Relaxed structures: ScAlGa6O12

Biaxial strain was applied to ScAlGa6O12 in the (001) plane. Positive strain is tensile. Indices refer to the conventional cell of the ordered crystal (P1). The atoms and the rest of the lattice relaxed, so that the only stress is the imposed one.

ScAlGa6O12 (P1), -0.75% biaxial strain in the (001) plane, relaxed in PBE:
20
Lattice="1.544 -6.148 -0.0098 6.1631 0 0.0036 -3.0915 1.4633 5.8015" pbc="T T T"
O 3.081 -1.842 0.554
O 6.166 -1.853 0.758
Ga 4.634 -4.705 1.146
Ga 1.532 -4.722 1.174
O 3.091 -5.697 1.466
O 6.156 -5.717 1.478
Ga 1.573 -1.493 1.811
Ga 4.601 -1.505 1.833
O 1.527 -3.387 2.523
O 4.628 -3.415 2.542
O 3.081 -1.372 3.153
O -0.029 -1.258 3.367
Ga 3.063 -3.248 3.93
Ga 0.008 -3.16 3.986
O 1.442 1.01 4.329
O -1.458 1.054 4.352
Sc 3.082 -0.012 4.634
Al -0.016 0.055 4.62
O -1.578 -2.843 5.148
O 1.572 -2.739 5.149

ScAlGa6O12 (P1), +0.75% biaxial strain in the (001) plane, relaxed in PBE:
20
Lattice="1.5674 -6.2409 0.0053 6.2563 0 -0.0086 -3.1496 1.4682 5.7382" pbc="T T T"
O 3.135 -1.839 0.544
O 6.261 -1.829 0.71
Ga 1.558 -4.845 1.207
Ga 4.703 -4.815 1.158
O 3.145 -5.804 1.488
O 6.245 -5.82 1.491
Ga 1.607 -1.533 1.771
Ga 4.677 -1.54 1.811
O 4.697 -3.463 2.498
O 1.545 -3.428 2.478
O 3.123 -1.412 3.152
O -0.054 -1.303 3.349
Ga 3.091 -3.29 3.909
Ga 0.001 -3.218 3.955
O 1.424 1.035 4.249
O -1.47 1.069 4.277
Al -0.029 0.065 4.549
Sc 3.111 0.069 4.532
O -1.604 -2.992 5.115
O 1.573 -2.832 5.108

ScAlGa6O12 (P1), +1.5% biaxial strain in the (001) plane, relaxed in PBE:
20
Lattice="1.579 -6.2873 0.0031 6.3029 0 -0.032 -3.1942 1.4759 5.7214" pbc="T T T"
O 3.167 -1.839 0.531
O 6.312 -1.815 0.673
Ga 4.739 -4.862 1.145
Ga 1.572 -4.902 1.214
O 3.175 -5.854 1.484
O 6.291 -5.866 1.471
Ga 1.633 -1.553 1.738
Ga 4.72 -1.55 1.795
O 4.729 -3.486 2.462
O 1.551 -3.448 2.45
O 3.133 -1.429 3.141
O -0.092 -1.321 3.346
Ga 3.087 -3.312 3.888
Ga -0.022 -3.246 3.939
O 1.401 1.046 4.213
O -1.498 1.078 4.254
Al -0.053 0.073 4.519
Sc 3.109 0.101 4.48
O -1.636 -3.058 5.101
O 1.559 -2.872 5.08

ScAlGa6O12 (P1), +1.5% biaxial strain in the (001) plane, other dimensions held, relaxed in PBE:
20
Lattice="1.579 -6.2874 -0.0002 6.3028 0 -0.0002 -3.1652 1.4863 5.7669" pbc="T T T"
O 3.163 -1.828 0.551
O 6.312 -1.809 0.722
Ga 1.571 -4.887 1.213
Ga 4.739 -4.852 1.168
O 6.291 -5.855 1.507
O 3.171 -5.841 1.497
Ga 1.628 -1.54 1.776
Ga 4.716 -1.543 1.83
O 4.735 -3.48 2.503
O 1.561 -3.446 2.478
O 3.149 -1.422 3.18
O -0.057 -1.314 3.383
Ga 3.117 -3.315 3.928
Ga 0.007 -3.241 3.975
O 1.44 1.042 4.266
O -1.474 1.077 4.293
Al -0.023 0.076 4.572
Sc 3.141 0.086 4.558
O -1.611 -3.043 5.134
O 1.591 -2.874 5.132
